Relaxed structures: InAl3Ga2N6

In InAl3Ga2N6, one In atom in 4 was replaced by Zn, Eu or Pb. All runs used one cell of 48 atoms, in which the atoms and the lattice relaxed.

Zn substituting for In in InAl3Ga2N6 (Cm), 1 in 4, spin-polarized, relaxed in PBEsol:
48
Lattice="0.0053 -6.3268 5.1857 -0.0026 -6.326 -5.1847 8.3252 1.5799 0.0062" pbc="T T T"
N 3.524 -6.213 -4.466
N 6.513 -4.75 -4.504
Ga 0.932 -7.904 -2.586
Al 6.505 -7.906 -2.583
Al 3.67 -6.298 -2.597
Ga 0.921 -4.748 -2.585
Al 6.474 -4.747 -2.618
Al 3.667 -3.194 -2.597
N 4.636 -7.897 -2.144
N 4.639 -4.746 -2.093
N 7.372 -6.318 -1.962
N 7.366 -3.173 -1.96
N 1.873 -9.489 -1.895
N 1.884 -6.324 -1.895
N 1.88 -3.167 -1.897
Zn 4.65 -11.071 -0.041
Al 1.801 -9.523 0.011
Ga 7.432 -9.518 0.01
In 4.636 -7.973 0
Al 1.809 -6.335 0.015
Ga 7.474 -6.33 0.005
In 4.644 -4.745 0.035
Ga 7.472 -3.17 0.005
Al 1.802 -3.15 0.014
In 4.646 -1.517 0.002
Al 1.805 0.03 0.01
Ga 7.451 0.03 0.009
N 0.934 -11.077 0.631
N 0.981 -7.923 0.625
N 0.978 -4.743 0.623
N 0.97 -1.561 0.624
N 3.523 -9.61 0.72
N 6.615 -7.91 0.715
N 6.633 -4.749 0.741
N 6.63 -1.58 0.715
N 3.509 -6.362 0.754
N 3.507 -3.126 0.751
Ga 0.935 -7.91 2.6
Al 6.506 -7.912 2.602
Al 3.674 -6.315 2.622
Ga 0.929 -4.745 2.598
Al 6.484 -4.748 2.639
Al 3.673 -3.176 2.62
N 4.637 -7.921 3.044
N 4.637 -4.745 3.106
N 7.382 -6.334 3.23
N 7.377 -3.16 3.229
N 1.877 -6.326 3.29

Eu substituting for In in InAl3Ga2N6 (Cm), 1 in 4, spin-polarized, relaxed in PBEsol:
48
Lattice="0.0124 -6.3966 5.2022 -0.0135 -6.3966 -5.2021 8.3848 1.5999 0.0208" pbc="T T T"
N 3.455 -6.459 -4.415
N 6.807 -4.795 -4.402
Ga 0.928 -8.001 -2.596
Al 6.538 -7.999 -2.572
Al 3.652 -6.424 -2.579
Ga 0.931 -4.793 -2.597
Al 6.595 -4.796 -2.554
Al 3.657 -3.169 -2.58
N 4.668 -4.798 -2.206
N 4.659 -8.008 -2.138
N 1.887 -9.593 -1.901
N 1.857 -6.396 -1.888
N 7.422 -6.414 -1.935
N 1.866 -3.199 -1.889
N 7.426 -3.18 -1.933
Al 1.8 -9.568 0.024
Ga 7.549 -9.593 0.032
In 4.664 -7.997 0.014
Al 1.793 -6.396 0.024
Ga 7.517 -6.404 0.026
In 4.666 -4.8 -0.003
Al 1.808 -3.208 0.021
Ga 7.528 -3.185 0.03
In 4.658 -1.595 0.015
Al 1.792 -0.019 0.03
Ga 7.538 -0.004 0.031
Eu 4.696 -11.193 0.079
N 0.998 -11.179 0.623
N 0.95 -7.985 0.636
N 0.97 -4.797 0.642
N 0.974 -1.626 0.628
N 6.667 -8.002 0.737
N 3.514 -6.398 0.709
N 6.67 -4.794 0.698
N 3.524 -3.202 0.71
N 6.66 -1.594 0.736
N 3.474 -9.526 0.786
Ga 0.938 -7.995 2.615
Al 6.552 -7.993 2.632
Al 3.69 -6.388 2.572
Ga 0.944 -4.798 2.621
Al 6.544 -4.796 2.591
Al 3.694 -3.208 2.571
N 4.669 -4.799 2.985
N 4.673 -7.981 3.064
N 7.421 -6.388 3.25
N 1.895 -6.398 3.305
N 7.426 -3.205 3.252

Pb substituting for In in InAl3Ga2N6 (Cm), 1 in 4, spin-polarized, relaxed in PBEsol:
48
Lattice="0.0173 -6.3934 5.2207 -0.0177 -6.3924 -5.2195 8.373 1.5985 0.0278" pbc="T T T"
N 3.454 -6.436 -4.416
N 6.79 -4.792 -4.389
Ga 0.923 -7.989 -2.601
Al 6.527 -7.996 -2.576
Al 3.663 -6.396 -2.566
Ga 0.924 -4.793 -2.603
Al 3.667 -3.192 -2.568
Al 6.555 -4.794 -2.526
N 4.648 -7.998 -2.141
N 4.659 -4.795 -2.134
N 1.882 -9.585 -1.9
N 1.858 -6.391 -1.894
N 7.408 -6.412 -1.933
N 1.863 -3.199 -1.896
N 7.409 -3.178 -1.933
Pb 4.691 -11.19 -0.003
Al 1.799 -9.574 0.025
Ga 7.532 -9.578 0.036
In 4.663 -8.002 0.012
Al 1.791 -6.395 0.022
Ga 7.511 -6.402 0.033
In 4.657 -4.797 0.044
Al 1.804 -3.202 0.018
Ga 7.52 -3.185 0.034
In 4.661 -1.585 0.011
Al 1.79 -0.009 0.029
Ga 7.525 -0.012 0.036
N 0.988 -11.175 0.631
N 0.959 -7.988 0.643
N 0.973 -4.793 0.647
N 0.975 -1.614 0.635
N 6.658 -7.995 0.749
N 3.503 -6.413 0.713
N 6.678 -4.792 0.713
N 3.512 -3.179 0.713
N 6.656 -1.597 0.749
N 3.479 -9.544 0.802
Ga 0.942 -7.994 2.625
Al 6.545 -7.986 2.645
Al 3.673 -6.411 2.568
Ga 0.948 -4.794 2.629
Al 6.555 -4.794 2.602
Al 3.676 -3.18 2.567
N 4.653 -4.796 2.895
N 4.667 -7.983 3.079
N 1.896 -6.396 3.324
N 7.415 -6.383 3.275
N 7.419 -3.204 3.274
